SrPb3Po4 (Pm-3m)

SrPb3Po4 was modelled from BaPo (Fm-3m) by replacing 25% of the Ba by Sr in an ordered pattern, then replacing Ba by Pb.

How was it computed?
HSE06: hybrid DFT (VASP), gave the structure
r2SCAN: meta-GGA DFT (VASP), relaxed for itself
PET-MAD-S 1.6: machine-learned potential, relaxed for itself

Computing times, on virtual CPUs of a shared AMD EPYC server
Method | k-points | One run
HSE06 (VASP) | 3×3×3 | 9.5 min on 16 CPUs
r2SCAN (VASP) | 4×4×4 | 3.5 min on 2 CPUs
LAK (VASP) | 4×4×4 | 3.2 min on 8 CPUs
TASK (VASP) | 4×4×4 | 2.4 min on 2 CPUs
B1WC (VASP) | 2×2×2 | 2 min on 8 CPUs
PET-MAD-S 1.6 | n/a | under 1 s on 1 CPU
One run is the wall time to compute the 8-atom cell from scratch, at fixed geometry with those k-points, plus any analysis of its bands, orbitals and charges, which differs between methods. Semilocal runs correct the energies, forces and stresses of HSE06 (VASP) for a coarse k-mesh, and a single run's time leaves them out.

Spin-orbit coupling is left out of the properties listed below, though the crystal holds Pb. Spin-orbit coupling splits the 6p bands of Po by 2 eV or more, so the gaps, masses and densities of states of a method without it are rough. The HSE06 k-mesh is coarse, which can put its gap about 0.05 eV off.

Where are the atoms?
data_SrPb3Po4
_symmetry_space_group_name_H-M 'Pm-3m'
_symmetry_Int_Tables_number 221
_cell_length_a 6.695
_cell_length_b 6.695
_cell_length_c 6.695
_cell_angle_alpha 90
_cell_angle_beta 90
_cell_angle_gamma 90
loop_
_atom_site_label
_atom_site_fract_x
_atom_site_fract_y
_atom_site_fract_z
Sr1 0 0 0
Pb1 0 0.5 0.5
Po1 0.5 0.5 0.5
Po2 0 0 0.5

Sr has 6 Po at 3.35 Å.

What does the calculation predict?
Property | HSE06 | r2SCAN | PET-MAD-S 1.6
Band gap (eV) | 0.82 | 0.78 | n/a
Formation energy (eV/atom) | −0.684 | −0.701 | −0.649
Volume per atom (Å³) | 37.51 | 37.93 | 37.77
Bulk modulus (GPa) | 38 | 37 | 37
Harmonic-mean electron mass (m_e) | n/a | 0.103 | n/a
Shear modulus (GPa) | 21 | 22 | 10

In HSE06 the gap is direct. TASK in the program VASP disagrees on the band gap, giving 1.33 eV. PBEsol in the program VASP disagrees on the band gap, giving 0.35 eV.

What is known of its stability?
At 0 K, PBEsol in the program VASP finds a vibration that is very soft or unstable.